Relaxed structures: GaAl3As2P2

One point defect at a time was put into GaAl3As2P2: P-on-Al antisite (site 3 of 3); Ga vacancy; As vacancy (next to 4 Al). The perfect cell has 32 atoms. Its lattice was held, and the atoms relaxed.

A neutral P-on-Al antisite (site 3 of 3) in GaAl3As2P2 (Pm), 32-atom cell, relaxed in r2SCAN (VASP):
32
Lattice="-5.5605 7.8791 -0.0012 -5.5605 -7.8791 -0.0012 -5.5588 0 7.8818" pbc="T T T"
As -9.732 -1.97 0.018
As -4.175 -1.967 0.031
As -9.732 1.97 0.018
As -4.175 1.967 0.031
Al -8.301 -3.941 0.054
Al -8.304 0 0.057
Al -2.74 0 0.055
Al -8.301 3.941 0.054
Ga -5.599 -5.898 2.012
P -6.956 -3.94 1.994
Ga -5.604 -1.979 2.034
P -12.496 0 1.994
P -6.949 0 2.019
Ga -5.604 1.979 2.034
P -6.956 3.94 1.994
Ga -5.599 5.898 2.012
Al -8.378 -3.978 3.885
P -9.757 -2.083 3.905
P -4.158 -1.947 3.908
P -8.404 0 3.881
Al -2.808 0 3.891
P -4.158 1.947 3.908
P -9.757 2.083 3.905
Al -8.378 3.978 3.885
Al -11.068 -5.89 5.845
Al -11.068 5.89 5.845
As -6.962 -3.941 5.886
Al -11.072 -1.981 5.859
As -12.499 0 5.891
As -6.914 0 5.895
Al -11.072 1.981 5.859
As -6.962 3.941 5.886

A neutral P-on-Al antisite (site 3 of 3) in GaAl3As2P2 (Pm), 32-atom cell, relaxed in PBEsol (VASP):
32
Lattice="-5.5566 7.8778 -0.0011 -5.5566 -7.8778 -0.0011 -5.555 0 7.8832" pbc="T T T"
As -9.729 -1.97 0.023
As -4.178 -1.965 0.04
As -9.729 1.97 0.023
As -4.178 1.965 0.04
Al -8.292 -3.942 0.059
Al -8.296 0 0.063
Al -2.736 0 0.058
Al -8.292 3.942 0.059
Ga -5.597 -5.902 2.015
P -6.942 -3.943 1.998
Ga -5.608 -1.978 2.041
P -12.483 0 1.996
P -6.947 0 2.027
Ga -5.608 1.978 2.041
P -6.942 3.943 1.998
Ga -5.597 5.902 2.015
Al -8.375 -3.971 3.88
P -9.737 -2.054 3.897
P -4.158 -1.951 3.902
P -8.403 0 3.88
Al -2.81 0 3.887
P -4.158 1.951 3.902
P -9.737 2.054 3.897
Al -8.375 3.971 3.88
Al -11.059 -5.889 5.843
Al -11.059 5.889 5.843
As -6.958 -3.944 5.883
Al -11.058 -1.976 5.856
As -12.496 0 5.891
As -6.919 0 5.889
Al -11.058 1.976 5.856
As -6.958 3.944 5.883

A neutral Ga vacancy in GaAl3As2P2 (Pm), 32-atom cell, spin-polarized, relaxed in r2SCAN (VASP):
31
Lattice="-5.5605 7.8791 -0.0012 -5.5605 -7.8791 -0.0012 -5.5588 0 7.8818" pbc="T T T"
Al -8.277 -3.955 0.032
As -9.721 -1.975 0.025
As -4.16 -1.965 0.027
Al -2.717 0.015 0.033
As -4.169 1.97 0.011
Al -8.314 0.015 0.075
As -9.77 1.97 0.089
Al -8.314 3.925 0.075
P -6.981 -3.856 1.99
Ga -5.587 -1.954 2.019
P -6.942 0.009 1.997
Ga -5.593 1.97 2.021
P -6.942 3.931 1.997
Ga -5.587 5.894 2.019
P -6.981 7.795 1.99
Al -8.373 -3.948 3.895
P -9.722 -1.972 3.912
P -4.162 -1.968 3.913
Al -8.393 0.006 3.866
Al -2.812 0.008 3.897
P -9.71 1.97 3.906
P -4.16 1.97 3.92
Al -8.393 3.933 3.866
Al -11.081 1.97 5.825
Al -11.07 -5.909 5.884
As -6.964 -3.947 5.897
Al -11.079 -1.963 5.86
As -12.524 0.008 5.896
As -6.949 0.002 5.864
As -6.949 3.938 5.864
Al -11.079 5.902 5.86

A neutral Ga vacancy in GaAl3As2P2 (Pm), 32-atom cell, spin-polarized, relaxed in PBEsol (VASP) (doubtful):
31
Lattice="-5.5566 7.8778 -0.0011 -5.5566 -7.8778 -0.0011 -5.555 0 7.8832" pbc="T T T"
As -9.72 -1.973 0.037
As -4.164 -1.966 0.038
As -4.163 1.969 0.018
Al -8.239 -3.952 0.079
Al -8.329 0.045 0.081
Al -2.683 0.013 0.08
Al -8.329 3.894 0.081
As -9.865 1.969 0.207
P -6.873 -3.97 1.991
Ga -5.618 -1.983 2.02
P -12.429 0.031 1.99
P -6.94 0.009 1.998
Ga -5.595 1.969 2.026
P -6.94 3.93 1.998
Ga -5.618 5.922 2.02
Al -8.345 -3.946 3.845
Al -2.788 0.007 3.846
P -9.761 1.969 3.823
P -9.718 -1.973 3.895
P -4.162 -1.966 3.896
Al -8.411 0.025 3.861
P -4.149 1.969 3.912
Al -8.411 3.913 3.861
Al -11.05 1.969 5.802
Al -11.033 -5.908 5.904
As -6.973 -3.956 5.891
Al -11.065 -1.96 5.855
As -12.53 0.017 5.89
As -6.953 0.009 5.87
As -6.953 3.93 5.87
Al -11.065 5.899 5.855

A neutral As vacancy (next to 4 Al) in GaAl3As2P2 (Pm), 32-atom cell, spin-polarized, relaxed in r2SCAN (VASP):
31
Lattice="-5.5605 7.8791 -0.0012 -5.5605 -7.8791 -0.0012 -5.5588 0 7.8818" pbc="T T T"
Al -8.283 -3.962 0.016
As -9.699 -1.955 0.004
As -4.207 -1.981 0.014
As -9.699 1.955 0.004
As -4.207 1.981 0.014
Al -8.283 3.962 0.016
Al -8.256 0 0.133
P -1.388 0 1.854
Ga -5.594 -5.908 1.978
P -6.964 -3.938 1.999
P -6.964 3.938 1.999
Ga -5.594 5.908 1.978
Ga -5.595 -1.969 2.066
Ga -5.595 1.969 2.066
P -6.952 0 2.152
Al -2.783 0 3.812
P -9.696 -5.93 3.93
Al -8.377 -3.921 3.924
P -9.763 -1.98 3.924
P -9.763 1.98 3.924
Al -8.377 3.921 3.924
P -9.696 5.93 3.93
Al -8.451 0 4.045
As -6.899 -3.694 5.88
Al -11.131 -2.069 5.858
Al -5.503 -1.514 5.858
As -12.514 0 5.883
Al -5.503 1.514 5.858
Al -11.131 2.069 5.858
As -6.899 3.694 5.88
Al -8.355 0 7.77

A neutral As vacancy (next to 4 Al) in GaAl3As2P2 (Pm), 32-atom cell, spin-polarized, relaxed in PBEsol (VASP):
31
Lattice="-5.5566 7.8778 -0.0011 -5.5566 -7.8778 -0.0011 -5.555 0 7.8832" pbc="T T T"
Al -8.276 -3.967 0.018
As -9.699 -1.954 0.005
As -4.204 -1.971 0.018
As -9.699 1.954 0.005
As -4.204 1.971 0.018
Al -8.276 3.967 0.018
Al -8.248 0 0.148
P -1.392 0 1.831
Ga -5.593 -5.916 1.982
P -6.953 -3.939 2.002
P -6.953 3.939 2.002
Ga -5.593 5.916 1.982
Ga -5.594 -1.965 2.069
Ga -5.594 1.965 2.069
P -6.948 0 2.177
Al -2.784 0 3.798
P -9.695 -5.929 3.93
Al -8.375 -3.917 3.924
P -9.756 -1.972 3.922
P -9.756 1.972 3.922
Al -8.375 3.917 3.924
P -9.695 5.929 3.93
Al -8.423 0 4.101
As -6.891 -3.676 5.879
Al -11.123 -2.074 5.858
Al -5.509 -1.497 5.856
As -12.513 0 5.882
Al -5.509 1.497 5.856
Al -11.123 2.074 5.858
As -6.891 3.676 5.879
Al -8.317 0 7.705
